Relaxed structures: Ta3NbV2C3

One point defect at a time was put into Ta3NbV2C3: C vacancy (next to 2 Nb, 3 Ta and 1 V); Ta vacancy (site 3 of 3); V interstitial. The perfect cell has 27 atoms. Its lattice was held, and the atoms relaxed.

Ta3NbV2C3 (Cm), relaxed in r2SCAN:
{"group": "Cm", "cell": {"a": 10.925, "b": 3.06, "c": 7.181, "beta": 104.21}, "sites": [["C", "2a", 0.1631, 0.5, 0.3308], ["C", "2a", 0.3307, 0, 0.6735], ["C", "2a", 0.4957, 0.5, 0.0068], ["Nb", "2a", 0.4718, 0.5, 0.6969], ["Ta", "2a", 0.1426, 0.5, 0.0276], ["Ta", "2a", 0.1885, 0.5, 0.6364], ["Ta", "2a", 0.3129, 0, 0.358], ["V", "2a", 0.0304, 0, 0.2974], ["V", "2a", 0.3644, 0, 0.9727]]}

Ta3NbV2C3 (Cm), relaxed in PBEsol:
{"group": "Cm", "cell": {"a": 10.802, "b": 3.049, "c": 7.175, "beta": 104.57}, "sites": [["C", "2a", 0.1635, 0.5, 0.3301], ["C", "2a", 0.33, 0, 0.6744], ["C", "2a", 0.4959, 0.5, 0.0065], ["Nb", "2a", 0.4715, 0.5, 0.6996], ["Ta", "2a", 0.1436, 0.5, 0.0285], ["Ta", "2a", 0.186, 0.5, 0.6339], ["Ta", "2a", 0.3146, 0, 0.3612], ["V", "2a", 0.0307, 0, 0.2949], ["V", "2a", 0.3642, 0, 0.9709]]}

A neutral C vacancy (next to 2 Nb, 3 Ta and 1 V) in Ta3NbV2C3 (Cm), 27-atom cell, relaxed in r2SCAN:
26
Lattice="-5.4627 -4.5894 0.0255 -5.4627 4.5894 0.0255 1.73 0 -6.9693" pbc="T T T"
V -2.292 0 -6.912
V -2.294 -3.036 -6.743
V -2.294 3.036 -6.743
Nb -3.959 -1.511 -4.83
Nb -9.397 0 -4.799
Nb -3.959 1.511 -4.83
C -7.909 -1.549 -4.649
C -7.909 1.549 -4.649
Ta -0.938 -1.524 -4.415
Ta -6.427 0 -4.401
Ta -0.938 1.524 -4.415
Ta -8.262 -1.547 -2.46
Ta -8.262 1.547 -2.46
Ta -2.825 0 -2.389
C -6.678 -3.067 -2.269
C -6.694 0 -2.275
C -6.678 3.067 -2.269
V -5.301 -1.525 -2.057
V 0.167 0 -2.079
V -5.301 1.525 -2.057
Ta -6.969 0 -0.154
Ta -6.954 -3.058 -0.147
Ta -6.954 3.058 -0.147
C -5.402 -1.524 -0.021
C -10.85 0 0.009
C -5.402 1.524 -0.021

A neutral C vacancy (next to 2 Nb, 3 Ta and 1 V) in Ta3NbV2C3 (Cm), 27-atom cell, relaxed in PBEsol:
26
Lattice="-5.4008 -4.5739 0.0497 -5.4008 4.5739 0.0497 1.7413 0 -6.9603" pbc="T T T"
V -2.233 0 -6.861
V -2.241 -3.028 -6.706
V -2.241 3.028 -6.706
Nb -3.892 -1.513 -4.808
Nb -9.267 0 -4.765
Nb -3.892 1.513 -4.808
C -7.794 -1.54 -4.607
C -7.794 1.54 -4.607
Ta -0.893 -1.522 -4.398
Ta -0.893 1.522 -4.398
Ta -6.315 0 -4.346
Ta -8.163 -1.54 -2.435
Ta -2.791 0 -2.403
Ta -8.163 1.54 -2.435
C -6.598 -3.058 -2.237
C -6.607 0 -2.233
C -6.598 3.058 -2.237
V 0.167 0 -2.065
V -5.235 -1.522 -2.008
V -5.235 1.522 -2.008
Ta -6.879 -3.046 -0.128
Ta -6.892 0 -0.126
Ta -6.879 3.046 -0.128
C -5.34 -1.517 0.012
C -5.34 1.517 0.012
C -10.729 0 0.057

A neutral Ta vacancy (site 3 of 3) in Ta3NbV2C3 (Cm), 27-atom cell, relaxed in r2SCAN:
26
Lattice="-5.4627 -4.5894 0.0255 -5.4627 4.5894 0.0255 1.73 0 -6.9693" pbc="T T T"
V -2.342 3.06 -6.779
V -2.286 -3.044 -6.745
V -2.286 -0.016 -6.745
Nb -9.438 -0.012 -4.857
Nb -3.976 1.542 -4.882
Nb -3.979 -1.53 -4.824
C -7.92 -1.53 -4.665
C -2.469 0.011 -4.651
C -7.931 1.519 -4.626
Ta -0.965 -1.53 -4.469
Ta -6.433 0.01 -4.397
Ta -0.971 1.52 -4.423
Ta -8.233 -1.53 -2.474
Ta -2.766 -0.041 -2.448
Ta -8.229 1.571 -2.423
C -6.672 -3.072 -2.268
C -6.672 0.013 -2.268
C -6.662 3.06 -2.309
V -5.276 -1.53 -2.024
V 0.157 -0.054 -2.04
V -5.306 1.584 -2.014
Ta -6.964 -3.108 -0.159
Ta -6.964 0.048 -0.159
C -5.424 -1.53 -0.026
C -10.797 0.061 0
C -5.334 1.468 -0.026

A neutral Ta vacancy (site 3 of 3) in Ta3NbV2C3 (Cm), 27-atom cell, relaxed in PBEsol:
26
Lattice="-5.4008 -4.5739 0.0497 -5.4008 4.5739 0.0497 1.7413 0 -6.9603" pbc="T T T"
V -2.225 -3.025 -6.701
V -2.225 -0.024 -6.701
V -2.287 3.049 -6.745
Nb -3.908 1.536 -4.871
Nb -3.91 -1.525 -4.811
Nb -9.309 -0.011 -4.821
C -7.806 -1.525 -4.628
C -2.418 0.011 -4.631
C -7.818 1.513 -4.581
Ta -0.922 -1.525 -4.433
Ta -0.927 1.516 -4.399
Ta -6.328 0.009 -4.349
Ta -8.135 -1.525 -2.452
Ta -2.732 -0.04 -2.45
Ta -8.133 1.564 -2.401
C -6.584 -3.063 -2.234
C -6.584 0.014 -2.234
C -6.584 3.049 -2.247
V -5.211 -1.525 -1.989
V 0.167 -0.054 -2.022
V -5.234 1.579 -1.972
Ta -6.892 -3.09 -0.138
Ta -6.892 0.04 -0.138
C -5.361 -1.525 0.001
C -10.683 0.056 0.05
C -5.283 1.468 0

A neutral V interstitial in Ta3NbV2C3 (Cm), 27-atom cell, relaxed in r2SCAN:
28
Lattice="-5.4627 -4.5894 0.0255 -5.4627 4.5894 0.0255 1.73 0 -6.9693" pbc="T T T"
C -3.743 -1.529 -6.886
C -9.202 0 -6.865
C -3.743 1.529 -6.886
V -2.348 0 -6.635
V -2.39 -2.882 -6.526
V -2.39 2.882 -6.526
Nb -4.048 -1.518 -4.698
Nb -9.487 0 -4.705
Nb -4.048 1.518 -4.698
C -2.52 -3.058 -4.559
C -2.532 0 -4.556
C -2.52 3.058 -4.559
Ta -1.031 -1.514 -4.333
Ta -6.505 0 -4.286
Ta -1.031 1.514 -4.333
Ta -8.299 -1.637 -2.435
Ta -2.902 0 -2.36
Ta -8.299 1.637 -2.435
C -1.29 -1.539 -2.192
C -1.29 1.539 -2.192
C -6.776 0 -2.148
V -0.064 0 -2.08
V -5.355 -1.519 -1.946
V -5.355 1.519 -1.946
V -9.084 0 -0.88
Ta -7.036 -3.065 -0.047
Ta -6.889 0 0.024
Ta -7.036 3.065 -0.047

A neutral V interstitial in Ta3NbV2C3 (Cm), 27-atom cell, relaxed in PBEsol:
28
Lattice="-5.4008 -4.5739 0.0497 -5.4008 4.5739 0.0497 1.7413 0 -6.9603" pbc="T T T"
Ta -5.068 0 -6.893
C -3.662 -1.529 -6.849
C -9.054 0 -6.815
C -3.662 1.529 -6.849
V -2.287 0 -6.601
V -2.321 -2.885 -6.493
V -2.321 2.885 -6.493
Nb -3.971 -1.515 -4.69
Nb -9.348 0 -4.67
Nb -3.971 1.515 -4.69
C -2.463 -3.049 -4.541
C -2.474 0 -4.541
C -2.463 3.049 -4.541
Ta -0.981 -1.511 -4.305
Ta -0.981 1.511 -4.305
Ta -6.394 0 -4.214
Ta -8.22 -1.633 -2.409
Ta -2.874 0 -2.36
Ta -8.22 1.633 -2.409
C -1.279 -1.536 -2.179
C -1.279 1.536 -2.179
C -6.72 0 -2.091
V -0.065 0 -2.074
V -5.305 -1.514 -1.898
V -5.305 1.514 -1.898
V -8.971 0 -0.85
Ta -6.958 -3.056 -0.023
Ta -6.958 3.056 -0.023
